Relaxed structures: HfAgGa2

One point defect at a time was put into HfAgGa2: Ga vacancy; Hf-on-Ga antisite; Hf-on-Ag antisite. The perfect cell has 32 atoms. Its lattice was held, and the atoms relaxed.

HfAgGa2 (P4/mmm), relaxed in PBE (VASP):
{"group": "P4/mmm", "cell": {"a": 4.217, "c": 3.958}, "sites": [["Ag", "1c", 0.5, 0.5, 0], ["Ga", "2e", 0, 0.5, 0.5], ["Hf", "1a", 0, 0, 0]]}

A neutral Ga vacancy in HfAgGa2 (P4/mmm), 32-atom cell, relaxed in PBE (VASP):
{"group": "Immm", "cell": {"a": 8.434, "b": 8.434, "c": 15.83}, "sites": [["Ag", "8l", 0, 0.2422, 0.122], ["Ag", "8l", 0, 0.2459, 0.3752], ["Ga", "2b", 0, 0.5, 0.5], ["Ga", "2c", 0, 0, 0.5], ["Ga", "2d", 0, 0.5, 0], ["Ga", "4i", 0, 0, 0.2462], ["Ga", "4j", 0, 0.5, 0.2497], ["Ga", "8k", 0.25, 0.25, 0.25], ["Ga", "8n", 0.2409, 0.2458, 0], ["Hf", "8m", 0.2448, 0.5, 0.3763], ["Hf", "8m", 0.2476, 0.5, 0.1255]]}

A neutral Hf-on-Ga antisite in HfAgGa2 (P4/mmm), 32-atom cell, relaxed in PBE (VASP):
{"group": "Immm", "cell": {"a": 8.434, "b": 8.434, "c": 15.83}, "sites": [["Ag", "8l", 0, 0.2434, 0.3769], ["Ag", "8l", 0, 0.2495, 0.1258], ["Ga", "2b", 0, 0.5, 0.5], ["Ga", "2c", 0, 0, 0.5], ["Ga", "2d", 0, 0.5, 0], ["Ga", "4i", 0, 0, 0.2471], ["Ga", "4j", 0, 0.5, 0.2476], ["Ga", "8k", 0.25, 0.25, 0.25], ["Ga", "8n", 0.2478, 0.2449, 0], ["Hf", "2a", 0, 0, 0], ["Hf", "8m", 0.2368, 0.5, 0.3717], ["Hf", "8m", 0.2491, 0.5, 0.1256]]}

A neutral Hf-on-Ag antisite in HfAgGa2 (P4/mmm), 32-atom cell, relaxed in PBE (VASP):
{"group": "I4/mmm", "cell": {"a": 8.434, "c": 15.83}, "sites": [["Ag", "2b", 0, 0, 0.5], ["Ag", "4c", 0, 0.5, 0], ["Ag", "4d", 0, 0.5, 0.25], ["Ag", "4e", 0, 0, 0.2427], ["Ga", "16n", 0, 0.249, 0.3735], ["Ga", "16n", 0, 0.2558, 0.1249], ["Hf", "2a", 0, 0, 0], ["Hf", "8f", 0.25, 0.25, 0.25], ["Hf", "8h", 0.2473, 0.2473, 0.5]]}
